Relaxed structures: PbGe11

One point defect at a time was put into PbGe11: Ge vacancy (site 3 of 11); Ge vacancy (site 5 of 11). The perfect cell has 48 atoms. Its lattice was held, and the atoms relaxed.

PbGe11 (P3m1), relaxed in r2SCAN (our DFT code):
{"group": "P3m1", "cell": {"a": 4.065, "c": 20.303}, "sites": [["Ge", "1a", 0, 0, 0.1954], ["Ge", "1a", 0, 0, 0.3173], ["Ge", "1a", 0, 0, 0.5188], ["Ge", "1a", 0, 0, 0.6409], ["Ge", "1a", 0, 0, 0.8418], ["Ge", "1b", "1/3", "2/3", 0.0349], ["Ge", "1b", "1/3", "2/3", 0.1556], ["Ge", "1b", "1/3", "2/3", 0.3569], ["Ge", "1b", "1/3", "2/3", 0.4791], ["Ge", "1b", "1/3", "2/3", 0.6804], ["Ge", "1b", "1/3", "2/3", 0.8026], ["Pb", "1a", 0, 0, 0.9763]]}

A neutral Ge vacancy (site 3 of 11) in PbGe11 (P3m1), 48-atom cell, relaxed in r2SCAN (our DFT code):
{"group": "P3m1", "cell": {"a": 8.13, "c": 20.303}, "sites": [["Ge", "1b", "1/3", "2/3", 0.2074], ["Ge", "1b", "1/3", "2/3", 0.3273], ["Ge", "1b", "1/3", "2/3", 0.5249], ["Ge", "1b", "1/3", "2/3", 0.6472], ["Ge", "1c", "2/3", "1/3", 0.0383], ["Ge", "1c", "2/3", "1/3", 0.1589], ["Ge", "1c", "2/3", "1/3", 0.3612], ["Ge", "1c", "2/3", "1/3", 0.4837], ["Ge", "1c", "2/3", "1/3", 0.69], ["Ge", "1c", "2/3", "1/3", 0.8132], ["Ge", "3d", 0.1654, 0.3308, 0.3632], ["Ge", "3d", 0.1659, 0.3318, 0.4853], ["Ge", "3d", 0.1662, 0.3324, 0.688], ["Ge", "3d", 0.1691, 0.3381, 0.8092], ["Ge", "3d", 0.1715, 0.343, 0.1583], ["Ge", "3d", 0.22, 0.4399, 0.039], ["Ge", "3d", 0.3264, 0.1632, 0.8491], ["Ge", "3d", 0.3304, 0.1652, 0.1975], ["Ge", "3d", 0.3329, 0.1664, 0.3206], ["Ge", "3d", 0.3346, 0.1673, 0.5256], ["Ge", "3d", 0.335, 0.1675, 0.6476], ["Pb", "1b", "1/3", "2/3", 0.885], ["Pb", "3d", 0.3043, 0.1522, 0.986]]}

A neutral Ge vacancy (site 3 of 11) in PbGe11 (P3m1), 48-atom cell, relaxed in PBEsol (our DFT code):
{"group": "P3m1", "cell": {"a": 8.117, "c": 20.296}, "sites": [["Ge", "1b", "1/3", "2/3", 0.2069], ["Ge", "1b", "1/3", "2/3", 0.3273], ["Ge", "1b", "1/3", "2/3", 0.5245], ["Ge", "1b", "1/3", "2/3", 0.6468], ["Ge", "1c", "2/3", "1/3", 0.0371], ["Ge", "1c", "2/3", "1/3", 0.1581], ["Ge", "1c", "2/3", "1/3", 0.3609], ["Ge", "1c", "2/3", "1/3", 0.4836], ["Ge", "1c", "2/3", "1/3", 0.6914], ["Ge", "1c", "2/3", "1/3", 0.8148], ["Ge", "3d", 0.1651, 0.3303, 0.363], ["Ge", "3d", 0.1657, 0.3314, 0.4853], ["Ge", "3d", 0.1664, 0.3329, 0.6882], ["Ge", "3d", 0.1706, 0.3412, 0.8096], ["Ge", "3d", 0.1716, 0.3433, 0.1574], ["Ge", "3d", 0.2205, 0.441, 0.0379], ["Ge", "3d", 0.3252, 0.1626, 0.8498], ["Ge", "3d", 0.3301, 0.165, 0.1968], ["Ge", "3d", 0.3329, 0.1664, 0.3201], ["Ge", "3d", 0.3348, 0.1674, 0.5258], ["Ge", "3d", 0.3357, 0.1678, 0.648], ["Pb", "1b", "1/3", "2/3", 0.8883], ["Pb", "3d", 0.2992, 0.1496, 0.9864]]}

A neutral Ge vacancy (site 3 of 11) in PbGe11 (P3m1), 48-atom cell, relaxed in PBE (CP2K):
{"group": "P3m1", "cell": {"a": 8.277, "c": 20.649}, "sites": [["Ge", "1b", "1/3", "2/3", 0.207], ["Ge", "1b", "1/3", "2/3", 0.3273], ["Ge", "1b", "1/3", "2/3", 0.5248], ["Ge", "1b", "1/3", "2/3", 0.6472], ["Ge", "1c", "2/3", "1/3", 0.0374], ["Ge", "1c", "2/3", "1/3", 0.1585], ["Ge", "1c", "2/3", "1/3", 0.3613], ["Ge", "1c", "2/3", "1/3", 0.484], ["Ge", "1c", "2/3", "1/3", 0.6908], ["Ge", "1c", "2/3", "1/3", 0.8142], ["Ge", "3d", 0.1653, 0.3307, 0.363], ["Ge", "3d", 0.1659, 0.3318, 0.4854], ["Ge", "3d", 0.1663, 0.3326, 0.6882], ["Ge", "3d", 0.1703, 0.3407, 0.8096], ["Ge", "3d", 0.1716, 0.3432, 0.1579], ["Ge", "3d", 0.2189, 0.4379, 0.0382], ["Ge", "3d", 0.3253, 0.1626, 0.8495], ["Ge", "3d", 0.3303, 0.1652, 0.1972], ["Ge", "3d", 0.3331, 0.1666, 0.3206], ["Ge", "3d", 0.3344, 0.1672, 0.5256], ["Ge", "3d", 0.3354, 0.1677, 0.6479], ["Pb", "1b", "1/3", "2/3", 0.8862], ["Pb", "3d", 0.3029, 0.1514, 0.9858]]}

A neutral Ge vacancy (site 5 of 11) in PbGe11 (P3m1), 48-atom cell, relaxed in r2SCAN (our DFT code):
{"group": "P3m1", "cell": {"a": 8.13, "c": 20.303}, "sites": [["Ge", "1a", 0, 0, 0.0357], ["Ge", "1a", 0, 0, 0.1563], ["Ge", "1a", 0, 0, 0.3772], ["Ge", "1a", 0, 0, 0.6783], ["Ge", "1a", 0, 0, 0.801], ["Ge", "1c", "2/3", "1/3", 0.1961], ["Ge", "1c", "2/3", "1/3", 0.3181], ["Ge", "1c", "2/3", "1/3", 0.5169], ["Ge", "1c", "2/3", "1/3", 0.6392], ["Ge", "1c", "2/3", "1/3", 0.8422], ["Ge", "3d", 0.0001, 0.5001, 0.4775], ["Ge", "3d", 0.0011, 0.5005, 0.1573], ["Ge", "3d", 0.0014, 0.5007, 0.0364], ["Ge", "3d", 0.0024, 0.5012, 0.3559], ["Ge", "3d", 0.1608, 0.3216, 0.3209], ["Ge", "3d", 0.1624, 0.3247, 0.5149], ["Ge", "3d", 0.1659, 0.3317, 0.1981], ["Ge", "3d", 0.1668, 0.3336, 0.8407], ["Ge", "3d", 0.1674, 0.3347, 0.6372], ["Ge", "3d", 0.5001, 0.0003, 0.6787], ["Ge", "3d", 0.5007, 0.0015, 0.8013], ["Pb", "1c", "2/3", "1/3", 0.977], ["Pb", "3d", 0.1667, 0.3334, 0.9754]]}

A neutral Ge vacancy (site 5 of 11) in PbGe11 (P3m1), 48-atom cell, relaxed in PBEsol (our DFT code):
{"group": "P3m1", "cell": {"a": 8.117, "c": 20.296}, "sites": [["Ge", "1a", 0, 0, 0.0354], ["Ge", "1a", 0, 0, 0.1564], ["Ge", "1a", 0, 0, 0.3839], ["Ge", "1a", 0, 0, 0.6785], ["Ge", "1a", 0, 0, 0.8012], ["Ge", "1c", "2/3", "1/3", 0.1966], ["Ge", "1c", "2/3", "1/3", 0.3187], ["Ge", "1c", "2/3", "1/3", 0.5158], ["Ge", "1c", "2/3", "1/3", 0.6382], ["Ge", "1c", "2/3", "1/3", 0.8413], ["Ge", "3d", 0.0005, 0.5003, 0.6767], ["Ge", "3d", 0.0017, 0.5008, 0.3568], ["Ge", "3d", 0.0018, 0.5009, 0.1589], ["Ge", "3d", 0.002, 0.501, 0.0374], ["Ge", "3d", 0.002, 0.501, 0.4785], ["Ge", "3d", 0.1553, 0.3106, 0.5118], ["Ge", "3d", 0.1598, 0.3196, 0.3231], ["Ge", "3d", 0.165, 0.33, 0.1997], ["Ge", "3d", 0.1661, 0.3321, 0.6351], ["Ge", "3d", 0.1672, 0.3344, 0.8399], ["Ge", "3d", 0.5007, 0.0014, 0.7998], ["Pb", "1c", "2/3", "1/3", 0.9768], ["Pb", "3d", 0.1672, 0.3344, 0.9749]]}

A neutral Ge vacancy (site 5 of 11) in PbGe11 (P3m1), 48-atom cell, relaxed in PBE (CP2K):
{"group": "P3m1", "cell": {"a": 8.277, "c": 20.649}, "sites": [["Ge", "1a", 0, 0, 0.0348], ["Ge", "1a", 0, 0, 0.1561], ["Ge", "1a", 0, 0, 0.3806], ["Ge", "1a", 0, 0, 0.6785], ["Ge", "1a", 0, 0, 0.8015], ["Ge", "1c", "2/3", "1/3", 0.1958], ["Ge", "1c", "2/3", "1/3", 0.3181], ["Ge", "1c", "2/3", "1/3", 0.5163], ["Ge", "1c", "2/3", "1/3", 0.6389], ["Ge", "1c", "2/3", "1/3", 0.8427], ["Ge", "3d", 0.0006, 0.5003, 0.4776], ["Ge", "3d", 0.0013, 0.5006, 0.1577], ["Ge", "3d", 0.002, 0.501, 0.3558], ["Ge", "3d", 0.0023, 0.5011, 0.036], ["Ge", "3d", 0.1595, 0.319, 0.5134], ["Ge", "3d", 0.1603, 0.3207, 0.3219], ["Ge", "3d", 0.1654, 0.3307, 0.1984], ["Ge", "3d", 0.1668, 0.3337, 0.6364], ["Ge", "3d", 0.1669, 0.3339, 0.8407], ["Ge", "3d", 0.5001, 0.0002, 0.6781], ["Ge", "3d", 0.5008, 0.0017, 0.8012], ["Pb", "1c", "2/3", "1/3", 0.9781], ["Pb", "3d", 0.1667, 0.3335, 0.9758]]}
